Relaxed structures: Sn2Ge3Si7

In Sn2Ge3Si7, one Ge atom in 6 (site 2 of 3) was replaced by C, P or Ga. All runs used one cell of 24 atoms, in which the atoms and the lattice relaxed.

Sn2Ge3Si7 (Pm), relaxed in r2SCAN:
{"group": "Pm", "cell": {"a": 5.691, "b": 4.017, "c": 12.035, "beta": 90.09}, "sites": [["Ge", "1a", 0.4904, 0, 0.9909], ["Ge", "1b", 0.2622, 0.5, 0.3358], ["Ge", "1b", 0.9894, 0.5, 0.498], ["Si", "1a", 0.5001, 0, 0.3408], ["Si", "1a", 0.7512, 0, 0.4934], ["Si", "1a", 0.7609, 0, 0.8398], ["Si", "1b", 0.0387, 0.5, 0.1635], ["Si", "1b", 0.2123, 0.5, 0.6706], ["Si", "1b", 0.2519, 0.5, 0.9941], ["Si", "1b", 0.9909, 0.5, 0.8383], ["Sn", "1a", 0.4903, 0, 0.6679], ["Sn", "1a", 0.7617, 0, 0.1668]]}

Sn2Ge3Si7 (Pm), relaxed in PBEsol:
{"group": "Pm", "cell": {"a": 5.676, "b": 4.011, "c": 12.006, "beta": 90.09}, "sites": [["Ge", "1a", 0.4898, 0, 0.9907], ["Ge", "1b", 0.2624, 0.5, 0.3359], ["Ge", "1b", 0.9894, 0.5, 0.4981], ["Si", "1a", 0.5001, 0, 0.3407], ["Si", "1a", 0.7514, 0, 0.4935], ["Si", "1a", 0.7616, 0, 0.8398], ["Si", "1b", 0.0388, 0.5, 0.1634], ["Si", "1b", 0.2123, 0.5, 0.6708], ["Si", "1b", 0.2517, 0.5, 0.9939], ["Si", "1b", 0.9906, 0.5, 0.8384], ["Sn", "1a", 0.4903, 0, 0.6681], ["Sn", "1a", 0.7618, 0, 0.1667]]}

C substituting for Ge (site 2 of 3) in Sn2Ge3Si7 (Pm), 1 in 6, relaxed in r2SCAN:
24
Lattice="-5.5783 3.9439 -0.0076 5.5783 3.9439 0.0076 -0.016 -3.9439 -11.8396" pbc="T T T"
Si -1.375 -1.972 -11.798
Si -0.226 1.972 -9.969
Sn -4.211 -0.017 -9.829
Sn 1.367 0.017 -9.821
Si -0.221 -1.972 -9.707
Ge -1.47 1.972 -7.883
Si -2.83 0.027 -7.68
Si 2.748 -0.027 -7.673
Ge 4.186 1.972 -7.516
Si 1.157 -0.303 -5.978
Si 1.157 4.246 -5.978
C -5.558 1.972 -5.942
Ge 0.046 1.972 -5.932
Si 4.498 1.972 -4.293
Sn -2.744 3.948 -4.045
Sn 2.834 3.94 -4.037
Si -1.187 1.972 -3.86
Si 0.057 5.916 -2.135
Si 0.072 1.972 -1.86
Si 1.371 3.937 -1.937
Si -4.207 3.951 -1.945
Si -1.372 5.916 -0.197
Ge -2.713 3.938 -0.118
Ge 2.865 3.95 -0.11

C substituting for Ge (site 2 of 3) in Sn2Ge3Si7 (Pm), 1 in 6, relaxed in PBEsol:
24
Lattice="-5.5562 3.931 -0.0059 5.5562 3.931 0.0059 -0.0126 -3.931 -11.8159" pbc="T T T"
Si -1.35 -1.966 -11.765
Si -0.237 1.966 -9.955
Sn -4.177 -0.019 -9.8
Sn 1.379 0.019 -9.795
Si -0.229 -1.966 -9.67
Ge -1.451 1.966 -7.859
Si -2.821 0.03 -7.644
Si 2.735 -0.03 -7.638
Ge 4.166 1.966 -7.482
Si 1.13 -0.317 -5.966
Si 1.13 4.248 -5.966
C -5.545 1.966 -5.931
Ge 0.08 1.966 -5.919
Si 4.477 1.966 -4.298
Sn -2.736 3.93 -4.053
Sn 2.821 3.932 -4.047
Si -1.168 1.966 -3.854
Si 0.052 5.897 -2.148
Si -4.188 3.935 -1.95
Si 0.076 1.966 -1.851
Si 1.368 3.927 -1.944
Si -1.357 5.897 -0.212
Ge -2.703 3.922 -0.12
Ge 2.853 3.94 -0.114

P substituting for Ge (site 2 of 3) in Sn2Ge3Si7 (Pm), 1 in 6, relaxed in r2SCAN:
24
Lattice="-5.6058 4.0534 -0.0086 5.6058 4.0534 0.0086 -0.0182 -4.0534 -11.9827" pbc="T T T"
Si -0.216 -2.027 -9.976
Sn -4.273 -0.012 -9.982
Sn 1.333 0.012 -9.973
Si -0.231 2.027 -10.044
Ge -1.487 2.027 -7.965
Si -2.826 0.029 -7.861
Si 2.78 -0.029 -7.852
Ge 4.085 2.027 -7.893
Si 1.305 -0.03 -6.054
Si 1.305 4.083 -6.054
P -5.536 2.027 -6.022
Ge 0.047 2.027 -6.016
Si 4.426 2.027 -4.025
Sn -2.75 4.039 -4.014
Sn 2.856 4.067 -4.005
Si -1.188 2.027 -3.939
Si 0.084 6.08 -1.994
Si 0.066 2.027 -1.923
Si 1.347 4.042 -1.925
Si -4.259 4.065 -1.933
Ge -2.728 4.053 -0.116
Ge 2.878 4.054 -0.107
Si -1.404 6.08 -0.114
Si -1.403 2.027 -0.046

P substituting for Ge (site 2 of 3) in Sn2Ge3Si7 (Pm), 1 in 6, relaxed in PBEsol:
24
Lattice="-5.5778 4.0573 -0.0085 5.5778 4.0573 0.0085 -0.018 -4.0573 -11.9393" pbc="T T T"
Si -0.228 2.029 -10.017
Si -0.213 -2.029 -9.93
Sn -4.251 -0.013 -9.947
Sn 1.327 0.013 -9.938
Ge -1.48 2.029 -7.941
Ge 4.057 2.029 -7.853
Si -2.809 0.033 -7.83
Si 2.769 -0.033 -7.822
Si 1.29 -0.037 -6.031
P -5.51 2.029 -6.005
Ge 0.05 2.029 -5.995
Si 1.29 4.095 -6.031
Si 4.399 2.029 -4.016
Sn -2.734 4.04 -3.999
Sn 2.844 4.074 -3.99
Si -1.179 2.029 -3.918
Si 0.088 6.086 -1.994
Si 0.073 2.029 -1.907
Si 1.333 4.047 -1.918
Si -4.244 4.068 -1.926
Ge -2.706 4.056 -0.119
Ge 2.872 4.059 -0.111
Si -1.399 6.086 -0.126
Si -1.395 2.029 -0.04

Ga substituting for Ge (site 2 of 3) in Sn2Ge3Si7 (Pm), 1 in 6, relaxed in r2SCAN:
24
Lattice="-5.7039 3.9992 0.0025 5.7039 3.9992 -0.0025 0.0053 -3.9992 -12.0633" pbc="T T T"
Si -0.248 -2 -10.107
Si -0.235 2 -10.064
Sn -4.328 0.007 -10.04
Sn 1.376 -0.007 -10.042
Ge -1.497 2 -7.993
Ge 4.261 2 -8.017
Si -2.839 -0.026 -7.943
Si 2.865 0.026 -7.945
Si 1.423 -0.003 -6.125
Ge 0.086 2 -6.052
Si 1.423 4.002 -6.125
Ga -5.631 2 -6.039
Si -1.211 2 -3.996
Si 4.529 2 -3.97
Sn -2.809 4.02 -4.013
Sn 2.895 3.979 -4.016
Si 0.042 2 -1.97
Si -4.347 3.994 -1.941
Si 1.357 4.004 -1.944
Si 0.028 5.999 -1.929
Si -1.436 2 -0.094
Ge -2.812 3.999 -0.107
Ge 2.892 3.999 -0.109
Si -1.435 5.999 -0.049

Ga substituting for Ge (site 2 of 3) in Sn2Ge3Si7 (Pm), 1 in 6, relaxed in PBEsol:
24
Lattice="-5.6888 3.9906 0.0032 5.6888 3.9906 -0.0032 0.0067 -3.9906 -12.0363" pbc="T T T"
Si -0.249 -1.995 -10.087
Sn -4.315 0.007 -10.018
Sn 1.374 -0.007 -10.021
Si -0.235 1.995 -10.038
Ge -1.495 1.995 -7.971
Ge 4.255 1.995 -7.997
Si -2.83 -0.028 -7.925
Si 2.859 0.028 -7.928
Si 1.418 -0.006 -6.111
Si 1.418 3.996 -6.111
Ga -5.615 1.995 -6.025
Ge 0.087 1.995 -6.038
Si -1.209 1.995 -3.986
Si 4.522 1.995 -3.961
Sn -2.801 4.014 -4.003
Sn 2.888 3.968 -4.006
Si 0.042 1.995 -1.967
Si -4.338 3.985 -1.939
Si 1.351 3.996 -1.942
Si 0.029 5.986 -1.921
Si -1.431 1.995 -0.099
Ge -2.803 3.991 -0.108
Ge 2.886 3.99 -0.111
Si -1.429 5.986 -0.048
